Relaxed structures: WMnCo2P2

Films of WMnCo2P2 with (100) faces were cut to different thicknesses. Each has the bulk's composition, and bare surfaces. Indices refer to the conventional cell of the ordered crystal (Pmn21). The in-plane lattice was held at the bulk's, and all atoms relaxed.

WMnCo2P2 (Pmn21), spin-polarized, relaxed in PBEsol:
{"group": "Pmn2_1", "cell": {"a": 3.542, "b": 5.792, "c": 6.66}, "sites": [["Co", "2a", 0, 0.1078, 0.4371], ["Co", "2a", 0, 0.6057, 0.0626], ["Mn", "2a", 0, 0.7189, 0.6688], ["P", "2a", 0, 0.4767, 0.3753], ["P", "2a", 0, 0.987, 0.1245], ["W", "2a", 0, 0.2251, 0.8317]]}

The (100) surface of WMnCo2P2 (Pmn21), 3.5 Å film, spin-polarized, relaxed in PBEsol:
12
Lattice="5.7921 0 0 0 6.6596 0 0 0 14.7709" pbc="T T F"
P 5.705 2.545 6.224
P 2.731 0.737 6.301
Co 3.457 2.943 6.556
Co 0.578 0.367 6.677
W 1.313 4.545 6.849
Mn 4.19 5.511 6.817
W 4.479 1.215 7.922
Mn 1.602 2.181 7.954
Co 5.215 3.697 8.094
Co 2.335 6.273 8.215
P 3.061 4.067 8.47
P 0.087 5.875 8.547

The (100) surface of WMnCo2P2 (Pmn21), 5.3 Å film, spin-polarized, relaxed in PBEsol:
18
Lattice="5.7921 0 0 0 6.6596 0 0 0 16.5419" pbc="T T F"
P 2.806 0.765 6.352
P 5.741 2.527 6.396
Co 0.659 0.415 6.609
Co 3.527 2.85 6.563
Mn 4.13 5.504 6.647
W 1.282 4.531 6.739
W 4.428 1.239 8.271
Mn 1.538 2.14 8.271
Co 5.155 3.728 8.271
P 3.019 4.067 8.271
P 0.041 5.889 8.271
Co 2.36 6.36 8.271
W 1.282 4.531 9.803
Co 0.659 0.415 9.933
Mn 4.13 5.504 9.894
Co 3.527 2.85 9.979
P 5.741 2.527 10.146
P 2.806 0.765 10.19

The (100) surface of WMnCo2P2 (Pmn21), 7.1 Å film, spin-polarized, relaxed in PBEsol:
24
Lattice="5.7921 0 0 0 6.6596 0 0 0 18.3128" pbc="T T F"
P 2.806 0.771 6.384
P 5.719 2.521 6.408
Co 0.664 0.415 6.648
Co 3.514 2.874 6.575
Mn 4.161 5.529 6.635
W 1.302 4.504 6.708
W 4.466 1.163 8.244
Mn 1.604 2.162 8.219
Co 5.18 3.737 8.281
P 3.046 4.155 8.252
P 0.067 5.841 8.308
Co 2.348 6.284 8.317
Co 0.612 0.407 10.032
P 5.725 2.512 10.005
Co 3.444 2.954 9.996
P 2.746 0.826 10.061
W 1.326 4.493 10.068
Mn 4.188 5.492 10.094
W 4.49 1.174 11.605
Mn 1.631 2.2 11.678
Co 5.128 3.745 11.665
Co 2.278 6.204 11.738
P 2.986 4.1 11.929
P 0.073 5.851 11.905
